Relaxed structures: RuCoGaAl

Films of RuCoGaAl with (110) faces were cut to different thicknesses. Each has the bulk's composition, and bare surfaces. The in-plane lattice was held at the bulk's, and all atoms relaxed.

The (110) surface of RuCoGaAl (P4mm), 4.2 Å film, relaxed in PBE (VASP):
8
Lattice="5.8556 0 0 0 4.1833 0 0 0 15.0917" pbc="T T F"
Ga 0.021 2.092 6.324
Al 2.931 2.092 6.449
Ru 4.395 0 6.518
Co 1.437 0 6.742
Co 1.437 2.092 8.349
Al 2.931 0 8.642
Ru 4.395 2.092 8.574
Ga 0.021 0 8.768

The (110) surface of RuCoGaAl (P4mm), 6.3 Å film, relaxed in PBE (VASP):
12
Lattice="5.8556 0 0 0 4.1833 0 0 0 17.1834" pbc="T T F"
Ga 0.061 2.092 6.357
Ru 4.388 0 6.529
Al 2.875 2.092 6.524
Co 1.454 0 6.638
Ga 0.045 0 8.592
Al 2.901 0 8.592
Co 1.445 2.092 8.592
Ru 4.401 2.092 8.592
Co 1.454 0 10.545
Ru 4.388 0 10.654
Al 2.875 2.092 10.66
Ga 0.061 2.092 10.826

The (110) surface of RuCoGaAl (P4mm), 8.4 Å film, relaxed in PBE (VASP):
16
Lattice="5.8556 0 0 0 4.1833 0 0 0 19.2751" pbc="T T F"
Ga 0.066 2.092 6.332
Ru 4.378 0 6.535
Al 2.863 2.092 6.494
Co 1.461 0 6.65
Ga 0.053 0 8.6
Al 2.892 0 8.623
Co 1.457 2.092 8.614
Ru 4.396 2.092 8.582
Co 1.457 0 10.661
Ru 4.396 0 10.693
Ga 0.053 2.092 10.675
Al 2.892 2.092 10.652
Co 1.461 2.092 12.625
Ru 4.378 2.092 12.74
Al 2.863 0 12.781
Ga 0.066 0 12.943
